Relaxed structures: CrAlF6

One point defect at a time was put into CrAlF6: Al vacancy; Cu interstitial. The perfect cell has 32 atoms. Its lattice was held, and the atoms relaxed.

A neutral Al vacancy in CrAlF6 (R-3), 32-atom cell, spin-polarized, relaxed in r2SCAN:
{"group": "R-3", "cell": {"a": 9.818, "c": 12.875}, "sites": [["Al", "9e", 0, 0.5, 0], ["Cr", "3b", 0, 0, 0.5], ["Cr", "9d", 0, 0.5, 0.5], ["F", "18f", 0.0007, 0.6957, 0.7457], ["F", "18f", 0.0069, 0.8092, 0.2512], ["F", "18f", 0.0321, 0.8524, 0.9095], ["F", "18f", 0.0351, 0.1731, 0.415]]}

A neutral Al vacancy in CrAlF6 (R-3), 32-atom cell, spin-polarized, relaxed in PBEsol:
{"group": "R-3", "cell": {"a": 9.914, "c": 12.845}, "sites": [["Al", "9e", 0, 0.5, 0], ["Cr", "3b", 0, 0, 0.5], ["Cr", "9d", 0, 0.5, 0.5], ["F", "18f", 0.0008, 0.3015, 0.2542], ["F", "18f", 0.0053, 0.8043, 0.2505], ["F", "18f", 0.0373, 0.1717, 0.4149], ["F", "18f", 0.0382, 0.8591, 0.91]]}

A neutral Al vacancy in CrAlF6 (R-3), 32-atom cell, spin-polarized, relaxed in r2SCAN+rVV10:
{"group": "R-3", "cell": {"a": 9.642, "c": 12.902}, "sites": [["Al", "9e", 0, 0.5, 0], ["Cr", "3b", 0, 0, 0.5], ["Cr", "9d", 0, 0.5, 0.5], ["F", "18f", 0.0003, 0.6894, 0.7461], ["F", "18f", 0.0063, 0.8149, 0.2518], ["F", "18f", 0.0262, 0.8472, 0.9092], ["F", "18f", 0.0285, 0.1732, 0.4149]]}

A neutral Cu interstitial in CrAlF6 (R-3), 32-atom cell, spin-polarized, relaxed in r2SCAN:
{"group": "R3", "cell": {"a": 9.818, "c": 12.875}, "sites": [["Al", "3a", 0, 0, 0.9996], ["Al", "9b", 0.1717, 0.3439, 0.3325], ["Cr", "3a", 0, 0, 0.4963], ["Cr", "9b", 0.0082, 0.5027, 0.4982], ["Cu", "3a", 0, 0, 0.2495], ["F", "9b", 0.009, 0.3147, 0.2525], ["F", "9b", 0.0102, 0.8034, 0.2512], ["F", "9b", 0.0214, 0.8624, 0.9202], ["F", "9b", 0.0298, 0.6728, 0.4111], ["F", "9b", 0.0306, 0.1742, 0.4089], ["F", "9b", 0.156, 0.4803, 0.4118], ["F", "9b", 0.1608, 0.0247, 0.0825], ["F", "9b", 0.1694, 0.1445, 0.5815]]}

A neutral Cu interstitial in CrAlF6 (R-3), 32-atom cell, spin-polarized, relaxed in PBEsol:
{"group": "R3", "cell": {"a": 9.914, "c": 12.845}, "sites": [["Al", "3a", 0, 0, 0.999], ["Al", "9b", 0.1697, 0.3424, 0.3326], ["Cr", "3a", 0, 0, 0.4969], ["Cr", "9b", 0.0068, 0.5028, 0.4981], ["Cu", "3a", 0, 0, 0.2508], ["F", "9b", 0.0064, 0.3093, 0.2512], ["F", "9b", 0.0083, 0.803, 0.251], ["F", "9b", 0.0238, 0.8642, 0.9197], ["F", "9b", 0.0331, 0.1745, 0.4092], ["F", "9b", 0.0336, 0.6724, 0.4121], ["F", "9b", 0.1489, 0.4762, 0.4121], ["F", "9b", 0.1606, 0.027, 0.0822], ["F", "9b", 0.1715, 0.1416, 0.5819]]}

A neutral Cu interstitial in CrAlF6 (R-3), 32-atom cell, spin-polarized, relaxed in r2SCAN+rVV10:
{"group": "R3", "cell": {"a": 9.642, "c": 12.902}, "sites": [["Al", "3a", 0, 0, 0.0008], ["Al", "9b", 0.1733, 0.8267, 0.3323], ["Cr", "3a", 0, 0, 0.4947], ["Cr", "9b", 0.0101, 0.5031, 0.4986], ["Cu", "3a", 0, 0, 0.2488], ["F", "9b", 0.01, 0.3222, 0.2527], ["F", "9b", 0.0106, 0.8033, 0.251], ["F", "9b", 0.0147, 0.8566, 0.9209], ["F", "9b", 0.0249, 0.6726, 0.4113], ["F", "9b", 0.0256, 0.1751, 0.4078], ["F", "9b", 0.1613, 0.0189, 0.083], ["F", "9b", 0.1638, 0.488, 0.4119], ["F", "9b", 0.1673, 0.1497, 0.5812]]}
